Crystal record: AgBiTe (C2/c)

This crystal was built from AuSbTe (C2/c) by replacing Sb by Bi, then replacing Au by Ag.

Our DFT code relaxed the cell in r2SCAN, with our DFT code's soft PAW datasets, plane waves to 500 eV, Gaussian smearing of 0.1 eV. That geometry also served for r2SCAN+SOC (our DFT code). A copy was also relaxed with the hybrid HSE06 (our DFT code) and PBEsol (our DFT code).

Computing times, on virtual CPUs of a shared AMD EPYC server
Method | k-points | One run
r2SCAN (our DFT code) | 8×8×3 | 2.5 min on 2 CPUs
PBEsol (our DFT code) | 8×8×3 | 95 s on 2 CPUs
r2SCAN+SOC (our DFT code) | 8×8×3 | 3.9 min on 8 CPUs
HSE06 (our DFT code) | 8×8×3 | 2.2 min on 16 CPUs
HSE12 (our DFT code) | 8×8×3 | 1.7 min on 16 CPUs
One run is the wall time to compute the 12-atom cell from scratch, at fixed geometry with those k-points, plus any analysis of its bands, orbitals and charges, which differs between methods.

data_AgBiTe
_symmetry_space_group_name_H-M 'C2/c'
_symmetry_Int_Tables_number 15
_cell_length_a 12.199
_cell_length_b 4.737
_cell_length_c 13.031
_cell_angle_alpha 90
_cell_angle_beta 104.19
_cell_angle_gamma 90
loop_
_atom_site_label
_atom_site_fract_x
_atom_site_fract_y
_atom_site_fract_z
Bi1 0.4751 0.2954 0.0864
Te1 0.1937 0.1515 0.3525
Ag1 0.1469 0.2216 0.1341

Property | r2SCAN | HSE06 | PBEsol | r2SCAN+SOC
Band gap (eV) | 0.28 | 0.44 | 0.00 | 0.32
Formation energy (eV/atom) | −0.047 | −0.066 | −0.019 | n/a
Volume per atom (Å³) | 30.42 | 30.66 | 27.78 | n/a
Bulk modulus (GPa) | 24 | n/a | 34 | n/a
Harmonic-mean electron mass (m_e) | n/a | 0.198 | n/a | 0.219
Harmonic-mean hole mass (m_e) | n/a | n/a | n/a | 0.62
Shear modulus (GPa) | 14 | n/a | 16 | n/a
Debye temperature from elasticity (K) | 140 | n/a | 147 | n/a

The machine-learned potential SevenNet-0 has no result, as it relaxes the parent to another structure.

At 0 K, PBEsol finds no imaginary vibration at the zone centre. Local-orbital LDA in the program SIESTA relaxes the crystal into a higher symmetry, or very nearly so.